Relaxed structures: CdMnSSe

In CdMnSSe, the spins of the Mn atoms were started parallel, alternating in sign from one plane of Mn to the next, or absent. Indices refer to the conventional cell of the ordered crystal (P3m1). The atoms, the lattice and the sizes of the moments relaxed in each state.

CdMnSSe (P3m1), spins alternating (0001) planes, relaxed in PBE (VASP):
{"group": "P3m1", "cell": {"a": 4.197, "c": 6.794}, "sites": [["Cd", "1a", 0, 0, 0.5076], ["Mn", "1b", "1/3", "2/3", 0.9895], ["S", "1b", "1/3", "2/3", 0.6378], ["Se", "1a", 0, 0, 0.1134]]}

CdMnSSe (started in P3m1), spins alternating (10-10) planes, relaxed in PBE (VASP):
{"group": "Cm", "cell": {"a": 7.151, "b": 4.182, "c": 6.817, "beta": 90.44}, "sites": [["Cd", "2a", 0.0011, 0, 0.494], ["Mn", "2a", 0.3315, 0, 0.0097], ["S", "2a", 0.3351, 0, 0.3605], ["Se", "2a", 0.499, 0.5, 0.8875]]}

CdMnSSe (started in P3m1), spins alternating (10-11) planes, relaxed in PBE (VASP):
{"group": "Cm", "cell": {"a": 7.15, "b": 4.185, "c": 6.818, "beta": 90.55}, "sites": [["Cd", "2a", 0.0014, 0, 0.494], ["Mn", "2a", 0.3314, 0, 0.0095], ["S", "2a", 0.3355, 0, 0.3607], ["Se", "2a", 0.4983, 0.5, 0.8875]]}

CdMnSSe (P3m1), no spin, relaxed in PBE (VASP):
{"group": "P3m1", "cell": {"a": 3.939, "c": 6.597}, "sites": [["Cd", "1b", "1/3", "2/3", 0.5045], ["Mn", "1a", 0, 0, 0.0002], ["S", "1a", 0, 0, 0.3353], ["Se", "1b", "1/3", "2/3", 0.9117]]}
